Relaxed structures: RuRh3

In RuRh3, every Rh atom was replaced by Ag, Ir or Au. Each began in the structure of RuRh3, and the atoms and the lattice relaxed within its symmetry.

RuRh3 (P-6m2), relaxed in BEEF-vdW (VASP):
{"group": "P-6m2", "cell": {"a": 2.736, "c": 8.765}, "sites": [["Rh", "1b", 0, 0, 0.5], ["Rh", "2h", "1/3", "2/3", 0.2447], ["Ru", "1a", 0, 0, 0]]}

RuRh3 (P-6m2), relaxed in AM05 (Quantum ESPRESSO):
{"group": "P-6m2", "cell": {"a": 2.687, "c": 8.601}, "sites": [["Rh", "1b", 0, 0, 0.5], ["Rh", "2h", "1/3", "2/3", 0.2451], ["Ru", "1a", 0, 0, 0]]}

RuAg3 (P-6m2), spin-polarized, relaxed in BEEF-vdW (VASP) (doubtful):
{"group": "P-6m2", "cell": {"a": 2.851, "c": 9.793}, "sites": [["Ag", "1b", 0, 0, 0.5], ["Ag", "2h", "1/3", "2/3", 0.2439], ["Ru", "1a", 0, 0, 0]]}

RuIr3 (P-6m2), relaxed in PBEsol (our DFT code):
{"group": "P-6m2", "cell": {"a": 2.713, "c": 8.726}, "sites": [["Ir", "1b", 0, 0, 0.5], ["Ir", "2h", "1/3", "2/3", 0.2449], ["Ru", "1a", 0, 0, 0]]}

RuIr3 (P-6m2), relaxed in BEEF-vdW (VASP):
{"group": "P-6m2", "cell": {"a": 2.751, "c": 8.846}, "sites": [["Ir", "1b", 0, 0, 0.5], ["Ir", "2h", "1/3", "2/3", 0.2448], ["Ru", "1a", 0, 0, 0]]}

RuAu3 (P-6m2), spin-polarized, relaxed in BEEF-vdW (VASP):
{"group": "P-6m2", "cell": {"a": 2.88, "c": 9.766}, "sites": [["Au", "1b", 0, 0, 0.5], ["Au", "2h", "1/3", "2/3", 0.2396], ["Ru", "1a", 0, 0, 0]]}

RuAu3 (P-6m2), spin-polarized, relaxed in AM05 (Quantum ESPRESSO):
{"group": "P-6m2", "cell": {"a": 2.801, "c": 9.462}, "sites": [["Au", "1b", 0, 0, 0.5], ["Au", "2h", "1/3", "2/3", 0.2402], ["Ru", "1a", 0, 0, 0]]}

RuAg3 (P-6m2), held on the lattice of RuRh3, spin-polarized, relaxed in PBEsol (our DFT code):
{"group": "P-6m2", "cell": {"a": 2.689, "c": 8.615}, "sites": [["Ag", "1b", 0, 0, 0.5], ["Ag", "2h", "1/3", "2/3", 0.2484], ["Ru", "1a", 0, 0, 0]]}

RuAg3 (P-6m2), held on the lattice of RuRh3, spin-polarized, relaxed in BEEF-vdW (VASP):
{"group": "P-6m2", "cell": {"a": 2.736, "c": 8.765}, "sites": [["Ag", "1b", 0, 0, 0.5], ["Ag", "2h", "1/3", "2/3", 0.2482], ["Ru", "1a", 0, 0, 0]]}
